Relaxed structures: Si3N4

One point defect at a time was put into Si3N4: N vacancy (site 1 of 2); N interstitial. The perfect cell has 28 atoms. Its lattice was held, and the atoms relaxed.

A neutral N vacancy (site 1 of 2) in Si3N4 (P63/m), 28-atom cell, spin-polarized, relaxed in PBEsol (GPAW):
27
Lattice="0 0 5.8379 3.824 6.6233 0 -3.824 6.6233 0" pbc="T T T"
N 2.431 4.606 0.95
N -1.402 6.434 0.95
Si 1.568 7.886 0.95
Si -1.557 8.173 0.95
N 0.079 8.848 0.95
Si 0.217 10.576 0.95
Si -0.297 2.653 2.396
N -0.023 4.395 2.397
Si 1.591 5.077 2.404
Si -1.385 5.477 2.408
N 1.468 6.828 2.385
N -2.473 8.601 2.386
N 1.025 11.076 2.412
N -1.066 2.186 3.869
N 2.424 4.609 3.869
N -1.396 6.431 3.869
Si 1.375 7.767 3.869
Si -1.638 8.166 3.869
N -0.023 8.821 3.869
Si 0.21 10.546 3.869
Si -0.297 2.653 5.343
N -0.023 4.395 5.342
Si 1.591 5.077 5.335
Si -1.385 5.477 5.331
N 1.025 11.076 5.327
N 1.468 6.828 5.354
N -2.473 8.601 5.353
